Computed properties of CuPbSeTe (Amm2)

This crystal was modelled from SnGeSeTe (Pmc21; itself made from GeSe by substitution) by replacing Ge by Pb, then replacing Sn by Cu.

How was it computed?
The geometry is from rVV10 (our DFT code, 420 eV cutoff) under symmetry constraints. Single-point runs followed with the hybrid HSE06 (our DFT code). Values from r2SCAN+rVV10 (our DFT code) follow a separate relaxation.

Computing times, on virtual CPUs of a shared AMD EPYC server
Method | k-points | One run
rVV10 (our DFT code) | 8×8×3 | 1.7 min on 1 CPU
r2SCAN+rVV10 (our DFT code) | 8×8×3 | 82 s on 1 CPU
TM (VASP) | 8×8×3 | not given
HSE06 (our DFT code) | 8×8×3 | 2.2 min on 8 CPUs
HISS (our DFT code) | 4×4×2 | 1.8 min on 2 CPUs
One run is the wall time to compute the 8-atom cell from scratch, at fixed geometry with those k-points, plus any analysis of its bands, orbitals and charges, which differs between methods.

The cell's proportions changed by 37% as it relaxed. HSE06 tends to make a metal's bands too wide and its moments too large, so a GGA is often nearer to measurement. The density of states is a broadened average over interpolated bands, and can be 20% or more from the value at the Fermi level itself. The geometry comes from the rVV10 functional, which tends to make lattice constants too large, by up to about 3%.

Where are the atoms?
The crystal is orthorhombic (Amm2). Its 8-atom cell in POSCAR format:
CuPbSeTe
1.0
3.881 0 0
0 3.8499 0
0 0 14.4117
Pb Se Cu Te
2 2 2 2
Direct
0 0.75 0.0877
0 0.25 0.5877
0.5 0.25 0.1766
0.5 0.75 0.6766
0.5 0.75 0.8461
0.5 0.25 0.3461
0 0.25 0.8896
0 0.75 0.3896

What is known of its stability?
At 0 K, rVV10 finds no imaginary vibration at the zone centre.

What does the calculation predict?
Property | rVV10 | HSE06 | r2SCAN+rVV10
Formation energy (eV/atom) | −0.140 | n/a | −0.204
Volume per atom (Å³) | 26.92 | n/a | 25.35
Bulk modulus (GPa) | n/a | n/a | 52
Density of states within 0.4 eV of E_F (states/eV per atom) | 0.48 | 0.38 | 0.41

It has no band gap in rVV10, and the states at the Fermi level are mainly Te p and Se p. It has none in HSE06 either.